Computed properties of Ta2Nb3Ru (Cmmm)

The starting structure is a calculated one from the Alexandria database (agm005708427).

How was it computed?
We optimised the atoms and lattice with plane-wave r2SCAN in VASP, keeping the symmetry. We then ran BEEF-vdW (VASP) on the result. For comparison we relaxed it with PBEsol (VASP) and the machine-learned potential SevenNet-0.

Computing times, on virtual CPUs of a shared Intel Xeon server
Method | k-points | One run
r2SCAN (VASP) | 8×8×5 | 3 min on 16 CPUs
PBEsol (VASP) | 8×8×5 | 3.4 min on 4 CPUs
BEEF-vdW (VASP) | 8×8×5 | 10 min on 2 CPUs
SevenNet-0 | n/a | under 1 s on 1 CPU
One run is the wall time to compute the 12-atom cell from scratch, at fixed geometry with those k-points, plus any analysis of its bands, orbitals and charges, which differs between methods.

BEEF-vdW is a GGA with nonlocal correlation for dispersion forces, fitted with surface chemistry in mind. The density of states is a broadened average over interpolated bands, and can be 20% or more from the value at the Fermi level itself.

What does the calculation predict?
Formation energy (eV/atom): r2SCAN gives −0.177, PBEsol gives −0.153, SevenNet-0 gives −0.120
Volume per atom (Å³): r2SCAN gives 17.17, PBEsol gives 16.76, SevenNet-0 gives 17.61
Bulk modulus (GPa): SevenNet-0 gives 199
Density of states within 0.4 eV of E_F (states/eV per atom): r2SCAN gives 0.73, PBEsol gives 0.75, BEEF-vdW gives 0.79

It has no band gap in r2SCAN, and the states at the Fermi level are mainly Nb d and Ta d.

What is known of its stability?
At 0 K, SevenNet-0 finds no imaginary vibration in a supercell of 24 atoms.

Where are the atoms?
Orthorhombic, Cmmm (No. 65), with a = 4.575 Å, b = 13.710 Å, c = 6.570 Å
Nb 4l (0, 1/2, 0.255), 8n (0, 0.1687, 0.257)
Ru 4j (0, 0.3325, 1/2)
Ta 2a (0, 0, 0), 2d (0, 0, 1/2), 4i (0, 0.3324, 0)